Rb4SiCN4 (C2/m)

Rb4SiCN4 was modelled from K2CN2 (C2/m) by replacing 50% of the C by Si in an ordered pattern, then replacing K by Rb.

Method
Our DFT code relaxed the cell in r2SCAN, with our DFT code's soft PAW datasets, plane waves to 500 eV, Gaussian smearing of 0.02 eV. That geometry also served for the hybrid HSE06 (our DFT code). A copy was also relaxed with PBEsol (our DFT code).

Computing times, on virtual CPUs of a shared Intel Xeon server
Method | k-points | One run
r2SCAN (our DFT code) | 5×5×5 | 5.5 min on 2 CPUs
PBEsol (our DFT code) | 5×5×5 | 2.1 min on 1 CPU
HLE17 (VASP) | 5×5×5 | not given
r2SCAN+SOC (our DFT code) | 5×5×5 | 3.6 min on 2 CPUs
SCAN0 (VASP) | 3×3×3 | not given
HSE06 (our DFT code) | 3×3×3 | 2.3 min on 1 CPU
One run is the wall time to compute the 10-atom cell from scratch, at fixed geometry with those k-points, plus any analysis of its bands, orbitals and charges, which differs between methods.

The formation energy's elemental references include diamond-cubic C.

Structure
The crystal is monoclinic (C2/m). Its primitive cell in fractional coordinates:
a, b, c = 6.095, 6.089, 6.924 Å; α, β, γ = 96.41°, 116.11°, 90°
Si 0 0 0
C 0.5 0.5 0
N 0.8737 0.0274 0.7475
N 0.4068 0.5527 0.8136
N 0.5932 0.4473 0.1864
N 0.1263 0.9726 0.2525
Rb 0.6426 0.9606 0.2852
Rb 0.1615 0.5015 0.323
Rb 0.8385 0.4985 0.677
Rb 0.3574 0.0394 0.7148

Properties
Band gap (eV): r2SCAN gives 1.48, HSE06 gives 2.25, PBEsol gives 1.14
Formation energy (eV/atom): r2SCAN gives −0.370, PBEsol gives −0.276
Volume per atom (Å³): r2SCAN gives 22.90, PBEsol gives 22.28
Mean static permittivity: r2SCAN gives 7.7
Bulk modulus (GPa): PBEsol gives 26
Harmonic-mean electron mass (m_e): r2SCAN gives 0.616, PBEsol gives 0.600

In r2SCAN the gap is direct; the valence edge is mainly N p. SCAN0 typically makes a semiconductor's gap 0.7 eV too wide. The hybrid SCAN0 in the program VASP disagrees on the band gap, giving 3.17 eV.

Stability
At 0 K, r2SCAN finds no imaginary vibration at the zone centre.